Computed properties of Pb3ZnTaNbO9 (P3m1)

Pb3ZnTaNbO9 was modelled from Sr3ZnTa2O9 (P-3m1) by replacing 50% of the Ta by Nb in an ordered pattern, then replacing Sr by Pb.

Structure relaxed by HSE06 in the program VASP. Also run on that structure: LAK (VASP). Relaxed separately: r2SCAN (VASP) and the machine-learned potential MACE-MPA-0.

Computing times, on virtual CPUs of a shared AMD EPYC server
Method | k-points | One run
HSE06 (VASP) | 2×2×2 | 5.3 min on 8 CPUs
r2SCAN (VASP) | 5×5×4 | 4.3 min on 4 CPUs
LAK (VASP) | 5×5×4 | 6.6 min on 4 CPUs
mTASK (VASP) | 5×5×4 | 4.5 min on 4 CPUs
DD-PBE0 (VASP) | 3×3×2 | 4.4 min on 16 CPUs
G0W0@r2SCAN (VASP) | 3×3×2 | 13 min on 16 CPUs
evGW0@r2SCAN (VASP) | 2×2×2 | 7.5 min on 16 CPUs
G0W0+BSE (VASP) | 5×5×3 | 8.1 min on 16 CPUs
MACE-MPA-0 | n/a | under 1 s on 1 CPU
One run is the wall time to compute the 15-atom cell from scratch, at fixed geometry with those k-points, plus any analysis of its bands, orbitals and charges, which differs between methods. One run of DD-PBE0 (VASP) leaves out the run for its permittivity. Semilocal runs correct the energies, forces and stresses of HSE06 (VASP) for a coarse k-mesh, and a single run's time leaves them out. The time of a method with +BSE in its name includes its semilocal bands and screening, but not the run whose gap it borrows.

A machine-learned potential finds that this structure, once disturbed, distorts and gains at least 10 meV per atom. Spin-orbit coupling is left out of the properties listed below, though the crystal holds Pb. The HSE06 k-mesh is coarse, which can put its gap about 0.1 eV off. A review of the runs doubts the band gap from G0W0@r2SCAN (VASP) and DD-PBE0 (VASP), as the step to a band edge, which was taken from another method's bands, may not hold here.

The crystal is trigonal, P3m1 (No. 156), with a = 5.725 Å, c = 7.134 Å. Its sites are O 3d (0.0091, 0.5046, 0.022), 3d (0.1675, 0.3351, 0.697), 3d (0.3560, 0.1780, 0.344); Zn 1a (0, 0, 0.478); Pb 1a (0, 0, 0.948), 1b (1/3, 2/3, 0.294), 1c (2/3, 1/3, 0.604); Nb 1b (1/3, 2/3, 0.821); Ta 1c (2/3, 1/3, 0.167). Ta has 6 O at 1.99 Å; Nb has 6 O at 1.87 to 2.15 Å; Zn has 6 O at 2.01 to 2.28 Å.

Method | Band gap (eV) | Formation energy (eV/atom) | Volume per atom (Å³) | Harmonic-mean hole mass (m_e)
HSE06 | 4.20 | −2.016 | 13.50 | n/a
r2SCAN | 3.45 | −2.189 | 13.47 | 0.80
MACE-MPA-0 | n/a | −2.071 | 14.08 | n/a
LAK | 3.71 | n/a | n/a | n/a

In HSE06 the gap is direct; the valence edge is mainly O p and Pb s. The self-consistent evGW0@r2SCAN in the program VASP gives a band gap of 4.06 eV. Excitons were added by the Bethe-Salpeter equation (G0W0+BSE, in VASP), on PBEsol bands moved rigidly to the gap of G0W0@r2SCAN. The equation's k-mesh and limited bands can put its refractive index 5% off, or 10% near the absorption edge. Too narrow a borrowed gap puts the excitons too low by as much, and an index too high. In G0W0+BSE, the mean refractive index at 589 nm is 2.58.

At 0 K, MACE-MPA-0 finds a vibration that is very soft or unstable.